Relaxed structures: SnO2

The amount of Si in SnO2 was varied, by putting it in place of one O atom in cells of 48, 24 and 12 atoms. In each cell the atoms and the lattice relaxed.

SnO2 (Pa-3), relaxed in r2SCAN+rVV10 (VASP):
{"group": "Pa-3", "cell": {"a": 5.097}, "sites": [["O", "8c", 0.1599, 0.6599, 0.8401], ["Sn", "4a", 0, 0, 0]]}

Si substituting for O in SnO2 (Pa-3), 3.12% Si, relaxed in HSE06 (our DFT code):
{"group": "R3", "cell": {"a": 14.645, "c": 8.846}, "sites": [["O", "3a", 0, 0, 0.6085], ["O", "9b", 0.0054, 0.5023, 0.6574], ["O", "9b", 0.0195, 0.8867, 0.8764], ["O", "9b", 0.0259, 0.3017, 0.2221], ["O", "9b", 0.0304, 0.8045, 0.2178], ["O", "9b", 0.0537, 0.6943, 0.4493], ["O", "9b", 0.0594, 0.2091, 0.459], ["O", "9b", 0.1336, 0.0208, 0.1044], ["O", "9b", 0.1372, 0.4473, 0.443], ["O", "9b", 0.1692, 0.8271, 0.6784], ["O", "9b", 0.183, 0.7214, 0.2267], ["Si", "3a", 0, 0, 0.4157], ["Sn", "3a", 0, 0, 0.9929], ["Sn", "9b", 0.0014, 0.7505, 0.9998], ["Sn", "9b", 0.0837, 0.9037, 0.6675], ["Sn", "9b", 0.0843, 0.4167, 0.6644], ["Sn", "9b", 0.1669, 0.3344, 0.3371], ["Sn", "9b", 0.1804, 0.0911, 0.3243]]}

Si substituting for O in SnO2 (Pa-3), 3.12% Si, relaxed in PBEsol (our DFT code):
{"group": "R3", "cell": {"a": 14.715, "c": 8.892}, "sites": [["O", "3a", 0, 0, 0.6103], ["O", "9b", 0.0065, 0.5024, 0.6579], ["O", "9b", 0.0184, 0.8863, 0.8768], ["O", "9b", 0.0251, 0.2996, 0.2233], ["O", "9b", 0.0293, 0.8039, 0.2194], ["O", "9b", 0.0543, 0.6936, 0.4485], ["O", "9b", 0.0581, 0.2081, 0.4589], ["O", "9b", 0.1334, 0.0205, 0.1047], ["O", "9b", 0.1362, 0.4467, 0.4417], ["O", "9b", 0.169, 0.827, 0.6777], ["O", "9b", 0.1832, 0.7214, 0.2244], ["Si", "3a", 0, 0, 0.4172], ["Sn", "3a", 0, 0, 0.9932], ["Sn", "9b", 0.0017, 0.7509, 0.0003], ["Sn", "9b", 0.0831, 0.9032, 0.668], ["Sn", "9b", 0.0843, 0.4162, 0.664], ["Sn", "9b", 0.1669, 0.8328, 0.3369], ["Sn", "9b", 0.1812, 0.0893, 0.324]]}

Si substituting for O in SnO2 (Pa-3), 3.12% Si, relaxed in r2SCAN (our DFT code):
{"group": "R3", "cell": {"a": 14.681, "c": 8.871}, "sites": [["O", "3a", 0, 0, 0.6081], ["O", "9b", 0.0061, 0.5024, 0.6577], ["O", "9b", 0.0189, 0.8865, 0.8762], ["O", "9b", 0.0255, 0.3007, 0.2225], ["O", "9b", 0.0298, 0.8044, 0.2187], ["O", "9b", 0.0539, 0.6942, 0.4493], ["O", "9b", 0.0585, 0.2096, 0.4596], ["O", "9b", 0.1335, 0.0206, 0.1042], ["O", "9b", 0.1371, 0.4471, 0.4424], ["O", "9b", 0.169, 0.8271, 0.6787], ["O", "9b", 0.1828, 0.7212, 0.2255], ["Si", "3a", 0, 0, 0.4148], ["Sn", "3a", 0, 0, 0.9929], ["Sn", "9b", 0.0015, 0.7507, 0.0002], ["Sn", "9b", 0.0835, 0.9038, 0.6675], ["Sn", "9b", 0.0844, 0.4164, 0.6641], ["Sn", "9b", 0.1671, 0.8328, 0.3368], ["Sn", "9b", 0.1808, 0.0898, 0.3245]]}

Si substituting for O in SnO2 (Pa-3), 6.25% Si, relaxed in HSE06 (our DFT code):
{"group": "R3", "cell": {"a": 7.456, "c": 17.733}, "sites": [["O", "3a", 0, 0, 0.1696], ["O", "3a", 0, 0, 0.3209], ["O", "3a", 0, 0, 0.6976], ["O", "9b", 0.043, 0.2585, 0.4416], ["O", "9b", 0.0496, 0.2773, 0.9437], ["O", "9b", 0.1062, 0.7013, 0.7191], ["O", "9b", 0.1278, 0.7235, 0.2297], ["Si", "3a", 0, 0, 0.7933], ["Sn", "3a", 0, 0, 0.4996], ["Sn", "3a", 0, 0, 0.9985], ["Sn", "9b", 0.0172, 0.5095, 0.0023], ["Sn", "9b", 0.1547, 0.8018, 0.8372]]}

Si substituting for O in SnO2 (Pa-3), 6.25% Si, relaxed in PBEsol (our DFT code):
{"group": "R3", "cell": {"a": 7.487, "c": 17.821}, "sites": [["O", "3a", 0, 0, 0.1691], ["O", "3a", 0, 0, 0.3211], ["O", "3a", 0, 0, 0.697], ["O", "9b", 0.0438, 0.2616, 0.4423], ["O", "9b", 0.0488, 0.2769, 0.9437], ["O", "9b", 0.1057, 0.7015, 0.7194], ["O", "9b", 0.1275, 0.7232, 0.2293], ["Si", "3a", 0, 0, 0.7929], ["Sn", "3a", 0, 0, 0.4995], ["Sn", "3a", 0, 0, 0.9985], ["Sn", "9b", 0.0165, 0.5089, 0.0022], ["Sn", "9b", 0.1567, 0.8036, 0.8371]]}

Si substituting for O in SnO2 (Pa-3), 6.25% Si, relaxed in r2SCAN (our DFT code):
{"group": "R3", "cell": {"a": 7.475, "c": 17.774}, "sites": [["O", "3a", 0, 0, 0.1695], ["O", "3a", 0, 0, 0.321], ["O", "3a", 0, 0, 0.6976], ["O", "9b", 0.0408, 0.258, 0.4416], ["O", "9b", 0.0489, 0.2772, 0.9437], ["O", "9b", 0.1062, 0.7014, 0.7193], ["O", "9b", 0.1267, 0.7227, 0.2295], ["Si", "3a", 0, 0, 0.7934], ["Sn", "3a", 0, 0, 0.5001], ["Sn", "3a", 0, 0, 0.9984], ["Sn", "9b", 0.0169, 0.5093, 0.0022], ["Sn", "9b", 0.1577, 0.8045, 0.8369]]}

Si substituting for O in SnO2 (Pa-3), 12.5% Si, relaxed in HSE06 (our DFT code):
{"group": "R3", "cell": {"a": 8.09, "c": 9.267}, "sites": [["O", "3a", 0, 0, 0.6048], ["O", "9b", 0.0836, 0.5282, 0.7839], ["O", "9b", 0.1655, 0.4263, 0.5424], ["Si", "3a", 0, 0, 0.426], ["Sn", "3a", 0, 0, 0.0008], ["Sn", "9b", 0.0142, 0.4113, 0.9965]]}

Si substituting for O in SnO2 (Pa-3), 12.5% Si, relaxed in PBEsol (our DFT code):
{"group": "R3", "cell": {"a": 8.051, "c": 9.33}, "sites": [["O", "3a", 0, 0, 0.6045], ["O", "9b", 0.0781, 0.5263, 0.7828], ["O", "9b", 0.1716, 0.4232, 0.5445], ["Si", "3a", 0, 0, 0.4237], ["Sn", "3a", 0, 0, 0.0033], ["Sn", "9b", 0.0066, 0.4119, 0.9956]]}

Si substituting for O in SnO2 (Pa-3), 12.5% Si, relaxed in r2SCAN (our DFT code):
{"group": "R3", "cell": {"a": 8.068, "c": 9.308}, "sites": [["O", "3a", 0, 0, 0.6038], ["O", "9b", 0.0818, 0.5266, 0.7836], ["O", "9b", 0.1689, 0.425, 0.5435], ["Si", "3a", 0, 0, 0.4242], ["Sn", "3a", 0, 0, 0.0019], ["Sn", "9b", 0.0101, 0.4118, 0.9962]]}

Si substituting for O in SnO2 (Pa-3), 12.5% Si, relaxed in r2SCAN+rVV10 (VASP):
{"group": "R3", "cell": {"a": 7.998, "c": 9.305}, "sites": [["O", "3a", 0, 0, 0.6036], ["O", "9b", 0.0782, 0.5271, 0.7833], ["O", "9b", 0.1713, 0.4233, 0.5448], ["Si", "3a", 0, 0, 0.4215], ["Sn", "3a", 0, 0, 0.0037], ["Sn", "9b", 0.006, 0.414, 0.9956]]}
